Relaxed structures: KTlSe2

One point defect at a time was put into KTlSe2: K vacancy; Ne interstitial. The perfect cell has 32 atoms. Its lattice was held, and the atoms relaxed.

KTlSe2 (I4/mcm), relaxed in r2SCAN:
{"group": "I4/mcm", "cell": {"a": 8.143, "c": 7.135}, "sites": [["K", "4a", 0, 0, 0.25], ["Se", "8h", 0.1758, 0.3242, 0], ["Tl", "4b", 0, 0.5, 0.25]]}

KTlSe2 (I4/mcm), relaxed in r2SCAN+D3(BJ):
{"group": "I4/mcm", "cell": {"a": 8.034, "c": 7.079}, "sites": [["K", "4a", 0, 0, 0.25], ["Se", "8h", 0.1785, 0.3215, 0], ["Tl", "4b", 0, 0.5, 0.25]]}

A neutral K vacancy in KTlSe2 (I4/mcm), 32-atom cell, relaxed in r2SCAN:
{"group": "I422", "cell": {"a": 11.516, "c": 14.269}, "sites": [["K", "2b", 0, 0, 0.5], ["K", "4c", 0, 0.5, 0], ["K", "4d", 0, 0.5, 0.25], ["K", "4e", 0, 0, 0.2218], ["Se", "16k", 0.0725, 0.256, 0.8759], ["Se", "16k", 0.0779, 0.2481, 0.3737], ["Tl", "8g", 0.2465, 0.2465, 0], ["Tl", "8j", 0.2455, 0.2545, 0.75]]}

A neutral K vacancy in KTlSe2 (I4/mcm), 32-atom cell, relaxed in PBEsol:
{"group": "I422", "cell": {"a": 11.346, "c": 14.104}, "sites": [["K", "2b", 0, 0, 0.5], ["K", "4c", 0, 0.5, 0], ["K", "4d", 0, 0.5, 0.25], ["K", "4e", 0, 0, 0.223], ["Se", "16k", 0.0688, 0.2557, 0.8763], ["Se", "16k", 0.075, 0.2477, 0.3734], ["Tl", "8g", 0.2465, 0.2465, 0], ["Tl", "8j", 0.2447, 0.2553, 0.75]]}

A neutral Ne interstitial in KTlSe2 (I4/mcm), 32-atom cell, relaxed in r2SCAN:
33
Lattice="0 8.1427 -7.1346 -8.1427 0 7.1346 8.1427 0 7.1346" pbc="T T T"
Se -1.264 5.556 -3.431
Tl -4.042 7.955 -1.96
Tl 0.067 4.021 -1.673
K -0.052 8.112 -1.731
Se 5.51 6.919 -0.191
Se -2.641 6.636 -0.073
Se -1.446 2.636 0.042
Se 1.446 5.458 0.123
Tl -4.136 8.131 1.612
Ne 2.944 2.995 1.749
K -0.027 0.018 1.756
K -4.092 4.094 1.758
K 4.652 4.691 1.761
K -0.055 8.132 1.757
Tl -0.058 4.055 1.901
Se 2.631 6.654 3.352
Se -2.663 1.405 3.496
Se -5.551 6.741 3.471
Se -6.691 2.59 3.613
Se -1.552 5.546 3.59
Se 1.132 2.584 3.829
Tl 3.976 0.111 5.187
K -0.078 8.134 5.245
K 3.968 4.039 5.264
K -4.149 4.011 5.388
Tl -0.228 4.143 5.472
Se -5.604 1.174 6.814
Se 2.547 1.495 7.036
Se 1.363 5.524 7.152
Se -1.53 2.674 7.296
Tl 4.025 0.124 8.782
Tl 0.083 4.069 9.001
Se -2.733 1.493 10.524

A neutral Ne interstitial in KTlSe2 (I4/mcm), 32-atom cell, relaxed in PBEsol:
33
Lattice="0 8.0226 -7.0518 -8.0226 0 7.0518 8.0226 0 7.0518" pbc="T T T"
Se -1.273 5.481 -3.348
Tl -3.955 7.824 -1.985
K -0.046 7.985 -1.706
Tl 0.08 3.952 -1.613
Se 5.438 6.794 -0.231
Se -2.566 6.49 -0.109
Se -1.445 2.564 0.079
Se 1.448 5.403 0.169
Tl -4.063 7.989 1.551
K -0.024 0.02 1.736
Ne 2.875 2.914 1.74
K -4.038 4.028 1.736
K 4.577 4.623 1.734
K -0.051 8.015 1.736
Tl -0.076 4.001 1.922
Se 2.561 6.539 3.272
Se -2.581 1.407 3.414
Se -5.503 6.622 3.393
Se -6.552 2.52 3.61
Se -1.575 5.501 3.58
Se 1.128 2.546 3.846
Tl 3.91 0.124 5.086
K 3.917 3.986 5.196
K -0.08 8.02 5.178
K -4.08 3.962 5.327
Tl -0.243 4.111 5.457
Se -5.519 1.174 6.68
Se 2.476 1.514 6.914
Se 1.363 5.486 7.11
Se -1.528 2.605 7.253
Tl 3.958 0.135 8.64
Tl 0.09 4.002 8.936
Se -2.662 1.491 10.356

A neutral Ne interstitial in KTlSe2 (I4/mcm), 32-atom cell, relaxed in r2SCAN+D3(BJ):
33
Lattice="0 8.0338 -7.079 -8.0338 0 7.079 8.0338 0 7.079" pbc="T T T"
Se -1.265 5.499 -3.404
Tl -3.973 7.84 -1.942
Tl 0.076 3.963 -1.668
K -0.05 8 -1.704
Se 5.454 6.811 -0.189
Se -2.581 6.519 -0.061
Se -1.444 2.58 0.032
Se 1.455 5.4 0.118
Tl -4.08 8.02 1.604
K -0.022 0.021 1.743
Ne 2.892 2.933 1.746
K -4.045 4.033 1.742
K 4.574 4.617 1.744
K -0.052 8.025 1.743
Tl -0.058 3.997 1.881
Se 2.571 6.545 3.336
Se -2.601 1.406 3.474
Se -1.558 5.496 3.547
Se -5.498 6.634 3.452
Se -6.577 2.534 3.572
Se 1.129 2.538 3.813
Tl 3.919 0.119 5.153
K 3.926 3.991 5.225
K -0.078 8.028 5.191
K -4.086 3.97 5.34
Tl -0.239 4.105 5.427
Se -5.54 1.173 6.752
Se 2.49 1.5 6.991
Se 1.362 5.476 7.09
Se -1.533 2.614 7.229
Tl 3.968 0.123 8.722
Tl 0.08 4.013 8.922
Se -2.677 1.498 10.446
